Relaxed structures: MoVS4

The amount of As in MoVS4 was varied, by putting it in place of one S atom (next to 3 Mo) in cells of 24 and 6 atoms. In each cell the atoms and the lattice relaxed.

As substituting for S (next to 3 Mo) in MoVS4 (P-6m2), 6.25% As, spin-polarized, relaxed in PBE+D3(BJ) (VASP):
{"group": "P3m1", "cell": {"a": 6.313, "c": 11.637}, "sites": [["As", "1a", 0, 0, 0.1512], ["Mo", "1c", "2/3", "1/3", 0.9997], ["Mo", "3d", 0.1678, 0.3355, 0.9996], ["S", "1a", 0, 0, 0.8687], ["S", "1c", "2/3", "1/3", 0.3718], ["S", "1c", "2/3", "1/3", 0.6247], ["S", "3d", 0.0002, 0.5001, 0.1331], ["S", "3d", 0.1654, 0.3308, 0.3724], ["S", "3d", 0.1673, 0.3347, 0.6253], ["S", "3d", 0.5009, 0.0017, 0.8656], ["V", "1a", 0, 0, 0.5011], ["V", "3d", 0.5001, 0.0002, 0.4982]]}

As substituting for S (next to 3 Mo) in MoVS4 (P-6m2), 25% As, relaxed in PBE+D3(BJ) (VASP):
6
Lattice="3.1019 0 0 -1.551 2.6863 0 0 0 11.9807" pbc="T T T"
As 0 1.791 1.816
S 1.551 0.895 4.518
V 0 1.791 6
S 1.551 0.895 7.482
S 0 1.791 10.286
Mo 1.551 0.895 11.83
